ZnInGeN3 (Cc)

The starting structure is that of InGa2N3 (Cmc2_1), with Ga replaced by equal parts of Zn and Ge in one ordered arrangement.

How was it computed?
HSE06: hybrid DFT (VASP), gave the structure
r2SCAN: meta-GGA DFT (VASP), relaxed for itself
PET-OMAD-S: machine-learned potential, relaxed for itself

Computing times, on virtual CPUs of a shared Intel Xeon server
Method | k-points | One run
HSE06 (VASP) | 3×3×3 | 10 min on 16 CPUs
r2SCAN (VASP) | 5×5×5 | 3.9 min on 6 CPUs
r2SCAN+rVV10 (VASP) | 5×5×5 | 17 min on 2 CPUs
LMBJ (VASP) | 5×5×5 | 3.9 min on 2 CPUs
PBE0 (VASP) | 3×3×3 | 3.6 min on 16 CPUs
PET-OMAD-S | n/a | under 1 s on 1 CPU
One run is the wall time to compute the 12-atom cell from scratch, at fixed geometry with those k-points, plus any analysis of its bands, orbitals and charges, which differs between methods. Semilocal runs correct the energies, forces and stresses of HSE06 (VASP) for a coarse k-mesh, and a single run's time leaves them out.

The HSE06 k-mesh is coarse, which can put its gap about 0.05 eV off.

Where are the atoms?
The crystal is monoclinic (Cc). Its primitive cell in extended XYZ format, in Å:
12
Lattice="4.9723 -2.872 -0.0035 4.9723 2.872 -0.0035 -0.0038 0 5.312" pbc="T T T"
N 8.118 1 0.648
N 1.708 0.783 0.834
N 1.706 -0.783 3.49
N 8.116 -1 3.304
N 5.091 1.092 0.549
N 5.089 -1.092 3.205
Zn 8.247 0.922 2.678
Zn 8.249 -0.922 0.022
Ge 1.692 0.936 2.723
Ge 1.694 -0.936 0.067
In 4.97 0.997 2.702
In 4.972 -0.997 0.046

What is known of its stability?
At 0 K, PET-OMAD-S finds no imaginary vibration in a supercell of 24 atoms.

What does the calculation predict?
Property | HSE06 | r2SCAN | PET-OMAD-S
Band gap (eV) | 2.23 | 1.30 | n/a
Formation energy (eV/atom) | −0.169 | −0.268 | −0.211
Volume per atom (Å³) | 12.64 | 12.69 | 12.61
Bulk modulus (GPa) | n/a | n/a | 156
Harmonic-mean electron mass (m_e) | 0.172 | 0.135 | n/a
Harmonic-mean hole mass (m_e) | 0.43 | 0.39 | n/a

In HSE06 the gap is direct; the valence edge is mainly N p. PBE0 typically makes a semiconductor's gap 0.5 eV too wide. The hybrid PBE0 in the program VASP disagrees on the band gap, giving 2.90 eV.